Relaxed structures: NiGe

Biaxial strain was applied to NiGe in the (110) plane. Positive strain is tensile. The atoms and the rest of the lattice relaxed, so that the only stress is the imposed one.

NiGe (P4/nmm), relaxed in rVV10 (our DFT code):
{"group": "P4/nmm", "origin": 2, "cell": {"a": 3.363, "c": 4.877}, "sites": [["Ge", "2c", 0.25, 0.25, 0.3309], ["Ni", "2c", 0.25, 0.25, 0.8426]]}

NiGe (P4/nmm), relaxed in SCAN+rVV10 (VASP):
{"group": "P4/nmm", "origin": 2, "cell": {"a": 3.254, "c": 4.758}, "sites": [["Ge", "2c", 0.25, 0.25, 0.3321], ["Ni", "2c", 0.25, 0.25, 0.8412]]}

NiGe (P4/nmm), relaxed in HISS (our DFT code):
{"group": "P4/nmm", "origin": 2, "cell": {"a": 3.25, "c": 4.768}, "sites": [["Ge", "2c", 0.25, 0.25, 0.3342], ["Ni", "2c", 0.25, 0.25, 0.8443]]}

NiGe (P4/nmm), -1.5% biaxial strain in the (110) plane, relaxed in r2SCAN (our DFT code):
{"group": "Cmme", "cell": {"a": 4.594, "b": 4.708, "c": 4.696}, "sites": [["Ge", "4g", 0, 0.25, 0.6652], ["Ni", "4g", 0, 0.25, 0.1563]]}

NiGe (P4/nmm), -1.5% biaxial strain in the (110) plane, relaxed in PBEsol (VASP):
{"group": "Cmme", "cell": {"a": 4.556, "b": 4.667, "c": 4.717}, "sites": [["Ge", "4g", 0, 0.25, 0.6652], ["Ni", "4g", 0, 0.25, 0.1552]]}

NiGe (P4/nmm), -1.5% biaxial strain in the (110) plane, relaxed in rVV10 (our DFT code):
{"group": "Cmme", "cell": {"a": 4.685, "b": 4.802, "c": 4.804}, "sites": [["Ge", "4g", 0, 0.25, 0.6673], ["Ni", "4g", 0, 0.25, 0.1564]]}

NiGe (P4/nmm), -1.5% biaxial strain in the (110) plane, relaxed in SCAN+rVV10 (VASP):
{"group": "Cmme", "cell": {"a": 4.534, "b": 4.653, "c": 4.686}, "sites": [["Ge", "4g", 0, 0.25, 0.6667], ["Ni", "4g", 0, 0.25, 0.1579]]}

NiGe (P4/nmm), -1.5% biaxial strain in the (110) plane, relaxed in HSE06 (our DFT code):
{"group": "Cmme", "cell": {"a": 4.56, "b": 4.669, "c": 4.724}, "sites": [["Ge", "4g", 0, 0.25, 0.6649], ["Ni", "4g", 0, 0.25, 0.1549]]}

NiGe (P4/nmm), -1.5% biaxial strain in the (110) plane, relaxed in HISS (our DFT code):
{"group": "Cmme", "cell": {"a": 4.527, "b": 4.636, "c": 4.697}, "sites": [["Ge", "4g", 0, 0.25, 0.6644], ["Ni", "4g", 0, 0.25, 0.1545]]}

NiGe (P4/nmm), -3% biaxial strain in the (110) plane, relaxed in r2SCAN (our DFT code):
{"group": "Cmme", "cell": {"a": 4.524, "b": 4.755, "c": 4.625}, "sites": [["Ge", "4g", 0, 0.25, 0.6635], ["Ni", "4g", 0, 0.25, 0.1549]]}

NiGe (P4/nmm), -3% biaxial strain in the (110) plane, relaxed in PBEsol (VASP):
{"group": "Cmme", "cell": {"a": 4.486, "b": 4.711, "c": 4.645}, "sites": [["Ge", "4g", 0, 0.25, 0.6635], ["Ni", "4g", 0, 0.25, 0.1541]]}

NiGe (P4/nmm), -3% biaxial strain in the (110) plane, relaxed in rVV10 (our DFT code):
{"group": "Cmme", "cell": {"a": 4.614, "b": 4.848, "c": 4.731}, "sites": [["Ge", "4g", 0, 0.25, 0.6655], ["Ni", "4g", 0, 0.25, 0.1554]]}

NiGe (P4/nmm), -3% biaxial strain in the (110) plane, relaxed in SCAN+rVV10 (VASP):
{"group": "Cmme", "cell": {"a": 4.465, "b": 4.704, "c": 4.615}, "sites": [["Ge", "4g", 0, 0.25, 0.665], ["Ni", "4g", 0, 0.25, 0.1565]]}

NiGe (P4/nmm), -3% biaxial strain in the (110) plane, relaxed in HSE06 (our DFT code):
{"group": "Cmme", "cell": {"a": 4.49, "b": 4.712, "c": 4.652}, "sites": [["Ge", "4g", 0, 0.25, 0.6637], ["Ni", "4g", 0, 0.25, 0.154]]}

NiGe (P4/nmm), -3% biaxial strain in the (110) plane, relaxed in HISS (our DFT code):
{"group": "Cmme", "cell": {"a": 4.459, "b": 4.677, "c": 4.625}, "sites": [["Ge", "4g", 0, 0.25, 0.6631], ["Ni", "4g", 0, 0.25, 0.1536]]}

NiGe (P4/nmm), -4.5% biaxial strain in the (110) plane, relaxed in r2SCAN (our DFT code):
{"group": "Cmme", "cell": {"a": 4.454, "b": 4.801, "c": 4.553}, "sites": [["Ge", "4g", 0, 0.25, 0.6618], ["Ni", "4g", 0, 0.25, 0.1536]]}

NiGe (P4/nmm), -4.5% biaxial strain in the (110) plane, relaxed in PBEsol (VASP):
{"group": "Cmme", "cell": {"a": 4.417, "b": 4.757, "c": 4.573}, "sites": [["Ge", "4g", 0, 0.25, 0.6619], ["Ni", "4g", 0, 0.25, 0.153]]}

NiGe (P4/nmm), -4.5% biaxial strain in the (110) plane, relaxed in rVV10 (our DFT code):
{"group": "Cmme", "cell": {"a": 4.542, "b": 4.897, "c": 4.658}, "sites": [["Ge", "4g", 0, 0.25, 0.6637], ["Ni", "4g", 0, 0.25, 0.1544]]}

NiGe (P4/nmm), -4.5% biaxial strain in the (110) plane, relaxed in SCAN+rVV10 (VASP):
{"group": "Cmme", "cell": {"a": 4.396, "b": 4.752, "c": 4.543}, "sites": [["Ge", "4g", 0, 0.25, 0.6628], ["Ni", "4g", 0, 0.25, 0.1545]]}

NiGe (P4/nmm), -4.5% biaxial strain in the (110) plane, relaxed in HSE06 (our DFT code):
{"group": "Cmme", "cell": {"a": 4.421, "b": 4.756, "c": 4.58}, "sites": [["Ge", "4g", 0, 0.25, 0.6623], ["Ni", "4g", 0, 0.25, 0.1531]]}

NiGe (P4/nmm), -4.5% biaxial strain in the (110) plane, relaxed in HISS (our DFT code):
{"group": "Cmme", "cell": {"a": 4.39, "b": 4.72, "c": 4.554}, "sites": [["Ge", "4g", 0, 0.25, 0.6618], ["Ni", "4g", 0, 0.25, 0.1527]]}

NiGe (P4/nmm), -4.5% biaxial strain in the (110) plane, other dimensions held, relaxed in r2SCAN (our DFT code):
{"group": "Cmme", "cell": {"a": 4.454, "b": 4.664, "c": 4.553}, "sites": [["Ge", "4g", 0, 0.25, 0.6616], ["Ni", "4g", 0, 0.25, 0.153]]}

NiGe (P4/nmm), -4.5% biaxial strain in the (110) plane, other dimensions held, relaxed in PBEsol (VASP):
{"group": "Cmme", "cell": {"a": 4.417, "b": 4.625, "c": 4.573}, "sites": [["Ge", "4g", 0, 0.25, 0.6617], ["Ni", "4g", 0, 0.25, 0.1524]]}

NiGe (P4/nmm), -4.5% biaxial strain in the (110) plane, other dimensions held, relaxed in rVV10 (our DFT code):
{"group": "Cmme", "cell": {"a": 4.542, "b": 4.756, "c": 4.658}, "sites": [["Ge", "4g", 0, 0.25, 0.6633], ["Ni", "4g", 0, 0.25, 0.1536]]}

NiGe (P4/nmm), -4.5% biaxial strain in the (110) plane, other dimensions held, relaxed in SCAN+rVV10 (VASP):
{"group": "Cmme", "cell": {"a": 4.396, "b": 4.603, "c": 4.543}, "sites": [["Ge", "4g", 0, 0.25, 0.6626], ["Ni", "4g", 0, 0.25, 0.154]]}

NiGe (P4/nmm), -4.5% biaxial strain in the (110) plane, other dimensions held, relaxed in HSE06 (our DFT code):
{"group": "Cmme", "cell": {"a": 4.421, "b": 4.629, "c": 4.58}, "sites": [["Ge", "4g", 0, 0.25, 0.6619], ["Ni", "4g", 0, 0.25, 0.1524]]}

NiGe (P4/nmm), -4.5% biaxial strain in the (110) plane, other dimensions held, relaxed in HISS (our DFT code):
{"group": "Cmme", "cell": {"a": 4.39, "b": 4.596, "c": 4.554}, "sites": [["Ge", "4g", 0, 0.25, 0.6615], ["Ni", "4g", 0, 0.25, 0.152]]}
